Crystal record: W4C3 (R-3m)

W4C3 was built from Nb4C3 (R-3m) by replacing Nb by W.

How was it computed?
The geometry is from PBEsol (VASP, 520 eV cutoff) under symmetry constraints. Values from the machine-learned potential MACE-MPA-0 follow a separate relaxation.

Computing times, on virtual CPUs of a shared server
Method | k-points | One run
PBEsol (VASP) | 13×13×13 | 3.4 min on 2 CPUs
MACE-MPA-0 | n/a | under 1 s on 1 CPU
One run is the wall time to compute the 7-atom cell from scratch, at fixed geometry with those k-points, plus any analysis of its bands, orbitals and charges, which differs between methods.

The density of states is a broadened average over interpolated bands, and can be 20% or more from the value at the Fermi level itself. The formation energy's elemental references include diamond-cubic C.

Where are the atoms?
data_W4C3
_symmetry_space_group_name_H-M 'R-3m'
_symmetry_Int_Tables_number 166
_cell_length_a 3.015
_cell_length_b 3.015
_cell_length_c 29.761
_cell_angle_alpha 90
_cell_angle_beta 90
_cell_angle_gamma 120
loop_
_atom_site_label
_atom_site_fract_x
_atom_site_fract_y
_atom_site_fract_z
C1 0 0 0.246
C2 0 0 0
W1 0 0 0.3755
W2 0 0 0.1277

What does the calculation predict?
Property | Method and value
Formation energy (eV/atom) | PBEsol gives 0.124, MACE-MPA-0 gives 0.146
Volume per atom (Å³) | PBEsol gives 11.16, MACE-MPA-0 gives 11.16
Density of states at E_F (states/eV per atom) | PBEsol gives 0.51

It has no band gap in PBEsol, and the states at the Fermi level are mainly W d.

What is known of its stability?
At 0 K, MACE-MPA-0 finds almost no stiffness against one strain. In PBEsol it is unstable against its elements.